Relaxed structures: Sn3Te

Films of Sn3Te with (110) faces were cut to different thicknesses. Each has the bulk's composition, and bare surfaces. The in-plane lattice was held at the bulk's, and all atoms relaxed.

The (110) surface of Sn3Te (P4/mmm), 6.1 Å film, relaxed in r2SCAN:
8
Lattice="6.2459 0 0 0 6.2031 0 0 0 16.0646" pbc="T T F"
Sn 0 3.102 6.091
Te 3.123 0 6.379
Sn 3.123 3.102 6.772
Sn 0 0 6.974
Sn 0 3.102 9.091
Sn 3.123 0 9.292
Te 3.123 3.102 9.685
Sn 0 0 9.973

The (110) surface of Sn3Te (P4/mmm), 6.1 Å film, relaxed in PBEsol:
8
Lattice="6.1943 0 0 0 6.135 0 0 0 16.0646" pbc="T T F"
Sn 0 3.068 6.087
Te 3.097 0 6.363
Sn 3.097 3.068 6.801
Sn 0 0 6.991
Sn 0 3.068 9.073
Sn 3.097 0 9.263
Te 3.097 3.068 9.702
Sn 0 0 9.978

The (110) surface of Sn3Te (P4/mmm), 9.2 Å film, relaxed in r2SCAN:
12
Lattice="6.2459 0 0 0 6.2031 0 0 0 19.1292" pbc="T T F"
Te 3.123 0 6.469
Sn 3.123 3.102 6.541
Sn 0 0 6.631
Sn 0 3.102 6.589
Sn 0 0 9.565
Sn 3.123 0 9.565
Sn 0 3.102 9.565
Te 3.123 3.102 9.565
Sn 0 0 12.498
Sn 0 3.102 12.54
Sn 3.123 3.102 12.588
Te 3.123 0 12.66

The (110) surface of Sn3Te (P4/mmm), 9.2 Å film, relaxed in PBEsol:
12
Lattice="6.1943 0 0 0 6.135 0 0 0 19.1292" pbc="T T F"
Te 3.097 0 6.501
Sn 0 0 6.644
Sn 0 3.068 6.604
Sn 3.097 3.068 6.559
Sn 0 0 9.565
Sn 3.097 0 9.565
Sn 0 3.068 9.565
Te 3.097 3.068 9.565
Sn 0 0 12.486
Sn 0 3.068 12.526
Te 3.097 0 12.628
Sn 3.097 3.068 12.57

The (110) surface of Sn3Te (P4/mmm), 12.3 Å film, relaxed in r2SCAN:
16
Lattice="6.2459 0 0 0 6.2031 0 0 0 22.1938" pbc="T T F"
Te 3.123 0 6.29
Sn 0 0 6.437
Sn 3.123 3.102 6.589
Sn 0 3.102 6.748
Sn 3.123 0 9.218
Sn 0 0 9.403
Te 3.123 3.102 9.501
Sn 0 3.102 9.73
Sn 0 0 12.464
Te 3.123 0 12.693
Sn 0 3.102 12.79
Sn 3.123 3.102 12.976
Sn 0 0 15.445
Sn 3.123 0 15.605
Sn 0 3.102 15.757
Te 3.123 3.102 15.904

The (110) surface of Sn3Te (P4/mmm), 12.3 Å film, relaxed in PBEsol:
16
Lattice="6.1943 0 0 0 6.135 0 0 0 22.1938" pbc="T T F"
Te 3.097 0 6.337
Sn 0 0 6.408
Sn 3.097 3.068 6.702
Sn 0 3.068 6.846
Sn 3.097 0 9.268
Sn 0 0 9.358
Te 3.097 3.068 9.612
Sn 0 3.068 9.818
Sn 0 0 12.376
Te 3.097 0 12.582
Sn 0 3.068 12.835
Sn 3.097 3.068 12.925
Sn 0 0 15.348
Sn 3.097 0 15.492
Sn 0 3.068 15.786
Te 3.097 3.068 15.856
